Relaxed structures: Mg2Ga3AlO8

One point defect at a time was put into Mg2Ga3AlO8: Mg vacancy; Ga vacancy (4-fold site); Ga vacancy (6-fold site). The perfect cell has 28 atoms. Its lattice was held, and the atoms relaxed.

Mg2Ga3AlO8 (Imm2), relaxed in LDA (VASP):
{"group": "Imm2", "cell": {"a": 5.735, "b": 5.824, "c": 8.131}, "sites": [["Al", "2b", 0, 0.5, 0.1337], ["Ga", "2a", 0, 0, 0.8652], ["Ga", "4d", 0, 0.2499, 0.4994], ["Mg", "4c", 0.2487, 0, 0.2505], ["O", "4c", 0.2363, 0.5, 0.5012], ["O", "4c", 0.2419, 0, 0.5024], ["O", "4d", 0, 0.2475, 0.2589], ["O", "4d", 0, 0.2604, 0.738]]}

A neutral Mg vacancy in Mg2Ga3AlO8 (Imm2), 28-atom cell, spin-polarized, relaxed in LDA (VASP):
27
Lattice="-5.7349 0 0 0 -5.8243 0 0 0 8.1314" pbc="T T T"
Ga -2.925 -4.389 0.019
O -4.274 -2.912 0.025
Ga -2.925 -1.436 0.019
O -1.54 0 0.009
Al -0.043 -2.912 1.029
O -2.768 -4.378 1.942
O -2.768 -1.447 1.942
Mg -1.407 0 2.035
O -0.104 -4.322 2.1
O -0.104 -1.503 2.1
Ga -2.832 -2.912 3.031
Ga -5.673 -4.4 4.029
Ga -5.673 -1.425 4.029
O -4.363 -2.912 4.071
O -1.311 -2.912 4.097
O -1.362 0 4.087
O -4.346 0 4.151
Al -2.843 0 5.151
O -5.732 -4.307 5.999
O -5.732 -1.517 5.999
Mg -4.294 -2.912 6.103
Mg -1.441 -2.912 6.101
O -2.87 -4.353 6.173
O -2.87 -1.471 6.173
Ga -0.026 0 7.035
O -1.524 -2.912 8.121
O -4.233 0 8.102

A neutral Ga vacancy (4-fold site) in Mg2Ga3AlO8 (Imm2), 28-atom cell, spin-polarized, relaxed in LDA (VASP):
27
Lattice="-5.7349 0 0 0 -5.8243 0 0 0 8.1314" pbc="T T T"
Ga -2.867 -4.345 0.007
O -4.236 -2.912 0.023
O -1.499 -2.912 0.023
Ga -2.867 -1.48 0.007
O -4.074 0 0.065
O -1.661 0 0.065
Al 0 -2.912 1.049
O -2.867 -4.422 1.979
O -2.867 -1.402 1.979
Mg -4.303 0 2.049
Mg -1.432 0 2.049
O 0 -4.382 2.088
O 0 -1.443 2.088
Ga -2.867 -2.912 2.981
Ga 0 -4.363 4.049
O -4.371 -2.912 4.048
O -1.364 -2.912 4.048
Ga 0 -1.462 4.049
O -4.353 0 4.099
O -1.382 0 4.099
Al -2.867 0 5.186
O 0 -4.166 5.929
O 0 -1.659 5.929
Mg -4.25 -2.912 6.1
Mg -1.484 -2.912 6.1
O -2.867 -4.341 6.16
O -2.867 -1.483 6.16

A neutral Ga vacancy (6-fold site) in Mg2Ga3AlO8 (Imm2), 28-atom cell, spin-polarized, relaxed in LDA (VASP):
27
Lattice="-5.7349 0 0 0 -5.8243 0 0 0 8.1314" pbc="T T T"
O -4.219 -5.818 0.039
O -1.516 -5.818 0.039
Al 0 -2.826 1.037
O -2.867 -4.379 1.939
O -2.867 -1.324 1.906
O 0 -4.317 1.968
Mg -4.329 -5.725 2.123
Mg -1.406 -5.725 2.123
O 0 -1.376 2.074
Ga -2.867 -2.84 2.919
O -4.318 -2.775 4.043
O -1.417 -2.775 4.043
Ga 0 -1.443 4.06
O -4.271 -0.166 4.12
O -1.464 -0.166 4.12
Al -2.867 -0.079 5.209
Mg -4.307 -3.006 6.03
Mg -1.427 -3.006 6.03
O 0 -1.582 6.03
O 0 -4.384 6.092
O -2.867 -4.404 6.171
O -2.867 -1.54 6.216
Ga 0 -0.078 7.075
Ga -2.867 -4.36 8.128
O -4.247 -2.903 8.124
O -1.488 -2.903 8.124
Ga -2.867 -1.454 8.129
